Relaxed structures: Y2Pt2Zn

In Y2Pt2Zn, every Pt atom was replaced by Cu or Ir. Each began in the structure of Y2Pt2Zn, and the atoms and the lattice relaxed within its symmetry.

Y2Pt2Zn (Immm), relaxed in PBEsol:
{"group": "Immm", "cell": {"a": 4.315, "b": 5.62, "c": 8.253}, "sites": [["Pt", "4g", 0, 0.2601, 0], ["Y", "4i", 0, 0, 0.3018], ["Zn", "2b", 0, 0.5, 0.5]]}

Y2Cu2Zn (Immm), relaxed in PBEsol:
{"group": "Immm", "cell": {"a": 4.185, "b": 5.468, "c": 8.278}, "sites": [["Cu", "4g", 0, 0.271, 0], ["Y", "4i", 0, 0, 0.2969], ["Zn", "2b", 0, 0.5, 0.5]]}

Y2Cu2Zn (Immm), held on the lattice of Y2Pt2Zn, relaxed in r2SCAN:
{"group": "Immm", "cell": {"a": 4.338, "b": 5.687, "c": 8.318}, "sites": [["Cu", "4g", 0, 0.2805, 0], ["Y", "4i", 0, 0, 0.2924], ["Zn", "2b", 0, 0.5, 0.5]]}

Y2Cu2Zn (Immm), held on the lattice of Y2Pt2Zn, relaxed in PBEsol:
{"group": "Immm", "cell": {"a": 4.315, "b": 5.62, "c": 8.253}, "sites": [["Cu", "4g", 0, 0.2773, 0], ["Y", "4i", 0, 0, 0.2942], ["Zn", "2b", 0, 0.5, 0.5]]}
